Relaxed structures: BPO4

Biaxial strain was applied to BPO4 in the (110) plane. Positive strain is tensile. The atoms and the rest of the lattice relaxed, so that the only stress is the imposed one.

BPO4 (I-4), relaxed in PBEsol+D3 (SIESTA):
{"group": "I-4", "cell": {"a": 4.225, "c": 6.68}, "sites": [["B", "2d", 0, 0.5, 0.75], ["O", "8g", 0.1617, 0.7393, 0.8728], ["P", "2a", 0, 0, 0]]}

BPO4 (I-4), +0.5% biaxial strain in the (110) plane, relaxed in r2SCAN (VASP) (doubtful):
{"group": "C2", "cell": {"a": 6.146, "b": 6.695, "c": 4.361, "beta": 134.8}, "sites": [["B", "2b", 0, 0.7501, 0.5], ["O", "4c", 0.1356, 0.8732, 0.8771], ["O", "4c", 0.2428, 0.6267, 0.6072], ["P", "2a", 0, 0.0002, 0]]}

BPO4 (I-4), +0.5% biaxial strain in the (110) plane, relaxed in PBEsol (Quantum ESPRESSO):
{"group": "C2", "cell": {"a": 6.179, "b": 6.707, "c": 4.384, "beta": 134.8}, "sites": [["B", "2b", 0, 0.7501, 0.5], ["O", "4c", 0.1367, 0.8729, 0.8769], ["O", "4c", 0.2415, 0.6269, 0.6049], ["P", "2a", 0, 0.0002, 0]]}

BPO4 (I-4), +0.5% biaxial strain in the (110) plane, relaxed in PBEsol+D3 (SIESTA):
{"group": "C2", "cell": {"a": 5.959, "b": 6.713, "c": 4.23, "beta": 134.78}, "sites": [["B", "2b", 0, 0.7502, 0.5], ["O", "4c", 0.1604, 0.8727, 0.899], ["O", "4c", 0.2403, 0.6271, 0.5799], ["P", "2a", 0, 0.0002, 0]]}

BPO4 (I-4), +1% biaxial strain in the (110) plane, relaxed in r2SCAN (VASP) (doubtful):
{"group": "C2", "cell": {"a": 6.133, "b": 6.728, "c": 4.367, "beta": 134.6}, "sites": [["B", "2b", 0, 0.7503, 0.5], ["O", "4c", 0.1339, 0.8731, 0.8749], ["O", "4c", 0.2435, 0.6266, 0.6098], ["P", "2a", 0, 0.0003, 0]]}

BPO4 (I-4), +1% biaxial strain in the (110) plane, relaxed in PBEsol (Quantum ESPRESSO):
{"group": "C2", "cell": {"a": 6.168, "b": 6.741, "c": 4.391, "beta": 134.61}, "sites": [["B", "2b", 0, 0.7503, 0.5], ["O", "4c", 0.1349, 0.8729, 0.8747], ["O", "4c", 0.2422, 0.6268, 0.6075], ["P", "2a", 0, 0.0003, 0]]}

BPO4 (I-4), +1% biaxial strain in the (110) plane, relaxed in PBEsol+D3 (SIESTA):
{"group": "C2", "cell": {"a": 5.942, "b": 6.746, "c": 4.235, "beta": 134.55}, "sites": [["B", "2b", 0, 0.7497, 0.5], ["O", "4c", 0.159, 0.873, 0.4177], ["O", "4c", 0.2379, 0.6274, 0.897], ["P", "2a", 0, 0.9996, 0]]}

BPO4 (I-4), +1.5% biaxial strain in the (110) plane, relaxed in r2SCAN (VASP) (doubtful):
{"group": "C2", "cell": {"a": 6.121, "b": 6.761, "c": 4.374, "beta": 134.4}, "sites": [["B", "2b", 0, 0.7504, 0.5], ["O", "4c", 0.1322, 0.8731, 0.8727], ["O", "4c", 0.2442, 0.6265, 0.6123], ["P", "2a", 0, 0.0004, 0]]}

BPO4 (I-4), +1.5% biaxial strain in the (110) plane, relaxed in PBEsol (Quantum ESPRESSO):
{"group": "C2", "cell": {"a": 6.157, "b": 6.774, "c": 4.398, "beta": 134.41}, "sites": [["B", "2b", 0, 0.7504, 0.5], ["O", "4c", 0.133, 0.8728, 0.8724], ["O", "4c", 0.2429, 0.6268, 0.6101], ["P", "2a", 0, 0.0005, 0]]}

BPO4 (I-4), +1.5% biaxial strain in the (110) plane, relaxed in PBEsol+D3 (SIESTA):
{"group": "C2", "cell": {"a": 5.926, "b": 6.78, "c": 4.24, "beta": 134.33}, "sites": [["B", "2b", 0, 0.7495, 0.5], ["O", "4c", 0.1576, 0.8731, 0.4154], ["O", "4c", 0.2372, 0.6275, 0.895], ["P", "2a", 0, 0.9995, 0]]}

BPO4 (I-4), +1.5% biaxial strain in the (110) plane, other dimensions held, relaxed in r2SCAN (VASP) (doubtful):
{"group": "C2", "cell": {"a": 6.158, "b": 6.761, "c": 4.387, "beta": 134.57}, "sites": [["B", "2b", 0, 0.7497, 0.5], ["O", "4c", 0.1303, 0.8734, 0.3866], ["O", "4c", 0.2411, 0.6268, 0.8717], ["P", "2a", 0, 0.9997, 0]]}

BPO4 (I-4), +1.5% biaxial strain in the (110) plane, other dimensions held, relaxed in PBEsol (Quantum ESPRESSO):
{"group": "C2", "cell": {"a": 6.19, "b": 6.774, "c": 4.41, "beta": 134.57}, "sites": [["B", "2b", 0, 0.7497, 0.5], ["O", "4c", 0.1314, 0.8732, 0.3889], ["O", "4c", 0.2399, 0.6271, 0.8715], ["P", "2a", 0, 0.9997, 0]]}

BPO4 (I-4), +1.5% biaxial strain in the (110) plane, other dimensions held, relaxed in PBEsol+D3 (SIESTA):
{"group": "C2", "cell": {"a": 5.976, "b": 6.78, "c": 4.257, "beta": 134.57}, "sites": [["B", "2b", 0, 0.7497, 0.5], ["O", "4c", 0.1556, 0.873, 0.4143], ["O", "4c", 0.2382, 0.6273, 0.8939], ["P", "2a", 0, 0.9997, 0]]}
